Orthorhombic Fe2PtPd2Ni3 from first principles

Fe2PtPd2Ni3 was built from Fe2CoPd2Ni3 (Pmm2; itself made from Ni3Fe by substitution) by replacing Co by Pt.

Method
We optimised the atoms and lattice with plane-wave PBE in VASP, keeping the symmetry. We then ran r2SCAN (VASP) on the result. For comparison we relaxed it with the machine-learned potential PET-OMat-S.

Computing times, on virtual CPUs of a shared server
Method | k-points | One run
PBE (VASP) | 9×9×5 | 3.6 min on 4 CPUs
r2SCAN (VASP) | 9×9×5 | 5.7 min on 16 CPUs
PET-OMat-S | n/a | under 1 s on 1 CPU
One run is the wall time to compute the 8-atom cell from scratch, at fixed geometry with those k-points, plus any analysis of its bands, orbitals and charges, which differs between methods.

The density of states is a broadened average over interpolated bands, and can be 20% or more from the value at the Fermi level itself. The spins were started parallel, and another order may lie lower.

Properties
Formation energy (eV/atom): PBE gives −0.088, PET-OMat-S gives −0.091
Spin moment per atom (μB): PBE gives 1.15, r2SCAN gives 1.23
Volume per atom (Å³): PBE gives 13.02, PET-OMat-S gives 12.93
Bulk modulus (GPa): PET-OMat-S gives 121
Density of states at E_F (states/eV per atom): PBE gives 0.84, r2SCAN gives 0.64

It has no band gap in PBE, and the states at the Fermi level are mainly Ni d and Fe d. The force field EAM disagrees on the bulk modulus, giving 167 GPa.

Stability
At 0 K, PET-OMat-S finds no imaginary vibration in a supercell of 32 atoms.

Structure
Orthorhombic, Pmm2 (No. 25), with a = 3.767 Å, b = 3.791 Å, c = 7.294 Å
Fe 1a (0, 0, 0.982), 1a (0, 0, 0.517)
Pt 1c (1/2, 0, 0.238)
Ni 1d (1/2, 1/2, 0.985), 1b (0, 1/2, 0.761), 1c (1/2, 0, 0.760)
Pd 1b (0, 1/2, 0.239), 1d (1/2, 1/2, 0.518)